Relaxed structures: In4PAs2Sb

The amount of Sn in In4PAs2Sb was varied, by putting it in place of one As atom in cells of 32 and 16 atoms. In each cell the atoms and the lattice relaxed.

Sn substituting for As in In4PAs2Sb (Amm2), 12.5% Sn, relaxed in PBE:
32
Lattice="-8.8619 0.041 0 -4.4021 -6.2708 -8.8597 -4.4021 -6.2708 8.8597" pbc="T T T"
As -11.039 -7.819 -6.632
In -13.277 -6.383 -6.62
In -8.831 -6.193 -6.611
In -11.146 -9.38 -4.433
Sb -4.421 -4.652 -4.448
P -8.895 -4.627 -4.442
As -11.009 -7.829 -2.215
Sn -6.649 -7.847 -2.215
In -13.144 -6.279 -2.215
In -8.861 -6.079 -2.215
As -6.641 -1.543 -2.215
P -13.209 -11.005 0.031
Sb -8.808 -10.978 0.031
In -11.146 -9.38 0.003
Sb -4.421 -4.652 0.018
P -8.895 -4.627 0.012
In -6.779 -3.08 0.004
In -10.95 -3.015 0.009
In -15.279 -9.422 0.058
As -6.646 -7.85 2.2
As -11.039 -7.819 2.202
In -13.277 -6.383 2.19
In -8.831 -6.193 2.181
As -2.244 -1.58 2.23
In -11.181 -9.351 4.426
In -15.352 -9.286 4.421
P -8.807 -4.734 4.399
Sb -4.406 -4.708 4.399
In -10.877 -3.151 4.372
As -6.631 -7.824 6.645
In -13.259 -6.337 6.645
In -8.833 -6.192 6.645

Sn substituting for As in In4PAs2Sb (Amm2), 25% Sn, relaxed in PBE:
16
Lattice="0 0 8.8949 4.4046 6.1896 -4.4475 -4.5879 6.3198 4.4475" pbc="T T T"
Sb -0.037 1.591 0.024
In 1.982 9.364 -0.016
As 2.14 4.659 2.224
In -0.11 6.323 2.224
Sb -0.037 1.591 4.424
P -0.136 7.82 4.453
In -2.195 9.407 4.506
In 1.982 9.364 4.464
As -2.275 4.697 6.671
Sn 2.083 4.68 6.671
In -4.452 6.156 6.671
In -0.128 6.376 6.671
In -0.192 12.404 6.671
In -2.195 9.407 8.837
P -0.136 7.82 8.889
As -2.35 4.739 11.119
